Relaxed structures: CdBeSSe

In CdBeSSe, a fraction x of the Be atoms was replaced by Mg. Every composition used one cell of 8 atoms with 2 of these sites, and the atoms and the lattice relaxed.

CdBeSSe (Pmn21), relaxed in OFR2 (VASP):
{"group": "Pmn2_1", "cell": {"a": 3.833, "b": 6.827, "c": 6.294}, "sites": [["Be", "2a", 0, 0.4138, 0.5097], ["Cd", "2a", 0, 0.0967, 0.9937], ["S", "2a", 0, 0.1214, 0.5955], ["Se", "2a", 0, 0.4507, 0.1495]]}

Cd2MgBeS2Se2 (Pm), relaxed in PBEsol (our DFT code):
{"group": "Pm", "cell": {"a": 6.605, "b": 3.994, "c": 6.916, "beta": 90.49}, "sites": [["Be", "1b", 0.9921, 0.5, 0.4021], ["Cd", "1a", 0.0086, 0, 0.917], ["Cd", "1b", 0.5117, 0.5, 0.0956], ["Mg", "1a", 0.4958, 0, 0.5827], ["S", "1a", 0.3898, 0, 0.9135], ["S", "1b", 0.8921, 0.5, 0.1149], ["Se", "1a", 0.8846, 0, 0.549], ["Se", "1b", 0.3286, 0.5, 0.4252]]}

Cd2MgBeS2Se2 (Pm), relaxed in OFR2 (VASP):
{"group": "Pm", "cell": {"a": 6.603, "b": 3.999, "c": 6.932, "beta": 90.48}, "sites": [["Be", "1b", 0.9925, 0.5, 0.4027], ["Cd", "1a", 0.0081, 0, 0.9156], ["Cd", "1b", 0.5112, 0.5, 0.0964], ["Mg", "1a", 0.4955, 0, 0.5823], ["S", "1a", 0.3911, 0, 0.9111], ["S", "1b", 0.8932, 0.5, 0.1154], ["Se", "1a", 0.8819, 0, 0.549], ["Se", "1b", 0.3301, 0.5, 0.4276]]}

CdMgSSe (Pmn21), relaxed in r2SCAN (our DFT code):
{"group": "Pmn2_1", "cell": {"a": 4.197, "b": 7.218, "c": 6.801}, "sites": [["Cd", "2a", 0, 0.079, 0.9923], ["Mg", "2a", 0, 0.4091, 0.5088], ["S", "2a", 0, 0.0862, 0.6162], ["Se", "2a", 0, 0.4223, 0.131]]}

CdMgSSe (Pmn21), relaxed in PBEsol (our DFT code):
{"group": "Pmn2_1", "cell": {"a": 4.174, "b": 7.184, "c": 6.757}, "sites": [["Cd", "2a", 0, 0.078, 0.9917], ["Mg", "2a", 0, 0.408, 0.5096], ["S", "2a", 0, 0.0837, 0.617], ["Se", "2a", 0, 0.4201, 0.1299]]}
